Relaxed structures: HfZr2S6

One point defect at a time was put into HfZr2S6: Hf vacancy; S interstitial. The perfect cell has 36 atoms. Its lattice was held, and the atoms relaxed.

A neutral Hf vacancy in HfZr2S6 (P-3m1), 36-atom cell, relaxed in PBEsol (GPAW):
35
Lattice="0 0 -8.6747 -4.6889 -8.1215 0 -9.3779 0 0" pbc="T T T"
S -9.4 -5.38 -7.684
S -4.867 -5.413 -7.682
S -7.067 -1.499 -7.661
S -2.527 -1.472 -7.707
Zr -4.75 -2.758 -7.417
Zr -7.03 -6.951 -7.279
Zr -9.341 -2.718 -7.195
Zr -12.032 -6.872 -7.125
S -2.509 -4.177 -6.852
S -0.14 -0.064 -6.862
S -4.818 -0.041 -6.826
S -7.09 -4.128 -6.596
S -11.826 -6.846 -4.689
S -9.549 -2.841 -4.689
S -7.135 -7.021 -4.508
Hf -9.567 -8.097 -4.355
Hf -11.655 -4.306 -4.382
S -3.363 -1.989 -4.201
Hf -7.263 -4.177 -4.139
S -9.423 -5.567 -3.981
S -4.843 -4.769 -3.993
S -6.655 -1.764 -3.998
S -1.138 -0.455 -3.773
S -13.606 -7.688 -2.671
S -11.619 -4.132 -1.826
S -4.803 -0.051 -1.781
Zr -2.595 -1.495 -1.718
Zr -4.771 -5.464 -1.565
S -7.322 -4.119 -1.618
Zr -7.194 -1.391 -1.569
Zr -9.444 -5.678 -1.41
S -4.826 -2.804 -1.178
S -6.917 -7.008 -1.119
S -11.863 -6.847 -0.977
S -9.567 -2.091 -0.995

A neutral S interstitial in HfZr2S6 (P-3m1), 36-atom cell, relaxed in PBEsol (GPAW):
37
Lattice="0 0 -8.6747 -4.6889 -8.1215 0 -9.3779 0 0" pbc="T T T"
S -4.711 -5.318 -7.937
S -7.868 -1.158 -7.716
S -9.406 -5.64 -7.624
Zr -9.591 -3.129 -7.563
S -2.308 -1.506 -7.59
Zr -6.957 -6.282 -7.202
Zr -12.117 -6.926 -7.086
Zr -4.409 -2.914 -7.111
S -5.101 -0.359 -7.006
S -6.983 -3.782 -6.779
S -11.717 -4.299 -6.593
S -5.088 -7.726 -6.448
S -9.369 -2.567 -5.106
S -7.864 -6.658 -4.981
S -11.53 -7.018 -4.675
S -4.682 -3.012 -4.666
Hf -4.818 -0.512 -4.63
Hf -7.488 -4.246 -4.365
Hf -2.216 -3.431 -4.254
Hf -8.971 -0.204 -4.251
S -4.983 -5.902 -4.068
S -2.31 -1.016 -3.8
S -6.97 -1.687 -3.704
S -9.759 -5.008 -3.625
S -9.466 -7.92 -2.215
S -6.626 -4.584 -2.096
S -3.326 -3.974 -2.112
S -9.389 -0.454 -1.845
Zr -4.711 -6.139 -1.674
Zr -8.896 -5.492 -1.39
S -10.615 -3.319 -1.319
Zr -3.071 -1.487 -1.311
Zr -6.953 -0.77 -1.309
S -8.454 -3.015 -1.101
S -6.993 -7.139 -0.869
S -11.6 -6.425 -0.881
S -5.264 -2.465 -0.693
